Relaxed structures: CaPb2Hf3O9

In CaPb2Hf3O9 at 4.5 GPa, every Hf atom was replaced by Ti or Zr. Each began in the structure of CaPb2Hf3O9, and the atoms and the lattice relaxed at 4.5 GPa within its symmetry.

CaPb2Hf3O9 (Cmmm), at 4.5 GPa, relaxed in HSE06 (VASP):
{"group": "Cmmm", "cell": {"a": 5.763, "b": 17.245, "c": 4.057}, "sites": [["Ca", "2a", 0, 0, 0], ["Hf", "2c", 0, 0.5, 0.5], ["Hf", "4j", 0, 0.1668, 0.5], ["O", "2b", 0, 0.5, 0], ["O", "4f", 0.25, 0.25, 0.5], ["O", "4i", 0, 0.1537, 0], ["O", "8q", 0.2496, 0.0821, 0.5], ["Pb", "4i", 0, 0.3417, 0]]}

CaPb2Ti3O9 (Cmmm), at 4.5 GPa, relaxed in HSE06 (VASP):
{"group": "Cmmm", "cell": {"a": 5.477, "b": 16.41, "c": 3.869}, "sites": [["Ca", "2a", 0, 0, 0], ["O", "2b", 0, 0.5, 0], ["O", "4f", 0.25, 0.25, 0.5], ["O", "4i", 0, 0.1619, 0], ["O", "8q", 0.2453, 0.0811, 0.5], ["Pb", "4i", 0, 0.3333, 0], ["Ti", "2c", 0, 0.5, 0.5], ["Ti", "4j", 0, 0.1648, 0.5]]}

CaPb2Ti3O9 (Cmmm), at 4.5 GPa, relaxed in PBEsol (VASP):
{"group": "Cmmm", "cell": {"a": 5.474, "b": 16.394, "c": 3.866}, "sites": [["Ca", "2a", 0, 0, 0], ["O", "2b", 0, 0.5, 0], ["O", "4f", 0.25, 0.25, 0.5], ["O", "4i", 0, 0.1615, 0], ["O", "8q", 0.2451, 0.081, 0.5], ["Pb", "4i", 0, 0.3336, 0], ["Ti", "2c", 0, 0.5, 0.5], ["Ti", "4j", 0, 0.1649, 0.5]]}

CaPb2Ti3O9 (Cmmm), at 4.5 GPa, relaxed in r2SCAN (VASP):
{"group": "Cmmm", "cell": {"a": 5.498, "b": 16.469, "c": 3.883}, "sites": [["Ca", "2a", 0, 0, 0], ["O", "2b", 0, 0.5, 0], ["O", "4f", 0.25, 0.25, 0.5], ["O", "4i", 0, 0.1616, 0], ["O", "8q", 0.2452, 0.0811, 0.5], ["Pb", "4i", 0, 0.3336, 0], ["Ti", "2c", 0, 0.5, 0.5], ["Ti", "4j", 0, 0.1649, 0.5]]}

CaPb2Zr3O9 (Cmmm), at 4.5 GPa, relaxed in HSE06 (VASP):
{"group": "Cmmm", "cell": {"a": 5.82, "b": 17.405, "c": 4.082}, "sites": [["Ca", "2a", 0, 0, 0], ["O", "2b", 0, 0.5, 0], ["O", "4f", 0.25, 0.25, 0.5], ["O", "4i", 0, 0.1493, 0], ["O", "8q", 0.2481, 0.4175, 0.5], ["Pb", "4i", 0, 0.3454, 0], ["Zr", "2c", 0, 0.5, 0.5], ["Zr", "4j", 0, 0.1674, 0.5]]}

CaPb2Zr3O9 (Cmmm), at 4.5 GPa, relaxed in PBEsol (VASP):
{"group": "Cmmm", "cell": {"a": 5.817, "b": 17.383, "c": 4.063}, "sites": [["Ca", "2a", 0, 0, 0], ["O", "2b", 0, 0.5, 0], ["O", "4f", 0.25, 0.25, 0.5], ["O", "4i", 0, 0.1468, 0], ["O", "8q", 0.2479, 0.4174, 0.5], ["Pb", "4i", 0, 0.3463, 0], ["Zr", "2c", 0, 0.5, 0.5], ["Zr", "4j", 0, 0.1675, 0.5]]}

CaPb2Zr3O9 (Cmmm), at 4.5 GPa, relaxed in r2SCAN (VASP):
{"group": "Cmmm", "cell": {"a": 5.836, "b": 17.448, "c": 4.087}, "sites": [["Ca", "2a", 0, 0, 0], ["O", "2b", 0, 0.5, 0], ["O", "4f", 0.25, 0.25, 0.5], ["O", "4i", 0, 0.1486, 0], ["O", "8q", 0.2483, 0.4176, 0.5], ["Pb", "4i", 0, 0.3454, 0], ["Zr", "2c", 0, 0.5, 0.5], ["Zr", "4j", 0, 0.1674, 0.5]]}
